Computed properties of La2CoNiSe6 (R-3)

This crystal was built from La2CoNiS6 (R-3; itself made from LaNiO3 by substitution) by replacing S by Se.

How was it computed?
VASP relaxed the cell in PBE, with PBE PAW potentials (Co, Ni, Se, La), a 450 eV cutoff, Gaussian smearing of 0.1 eV. A copy was also relaxed with the machine-learned potential MACE-MPA-0.

Computing times, on virtual CPUs of a shared server
Method | k-points | One run
PBE (VASP) | 6×6×6 | 3.2 min on 8 CPUs
MACE-MPA-0 | n/a | under 1 s on 1 CPU
One run is the wall time to compute the 10-atom cell from scratch, at fixed geometry with those k-points, plus any analysis of its bands, orbitals and charges, which differs between methods.

The density of states is a broadened average over interpolated bands, and can be 20% or more from the value at the Fermi level itself. The spins were started parallel, and another order may lie lower.

Where are the atoms?
The crystal is trigonal, R-3 (No. 148, hexagonal axes), with a = 7.244 Å, c = 14.289 Å. Its sites are Se 18f (0.2497, 0.3292, 0.0834); Co 3a (0, 0, 0); Ni 3b (0, 0, 1/2); La 6c (0, 0, 0.2504).

What is known of its stability?
At 0 K, MACE-MPA-0 finds no imaginary vibration in a supercell of 80 atoms.

What does the calculation predict?
Formation energy (eV/atom): PBE gives −1.032, MACE-MPA-0 gives −1.033
Spin moment per atom (μB): PBE gives 0.09
Volume per atom (Å³): PBE gives 21.65, MACE-MPA-0 gives 21.59
Bulk modulus (GPa): MACE-MPA-0 gives 73
Density of states at E_F (states/eV per atom): PBE gives 0.58

It has no band gap in PBE, and the states at the Fermi level are mainly Co d, Se p and Ni d.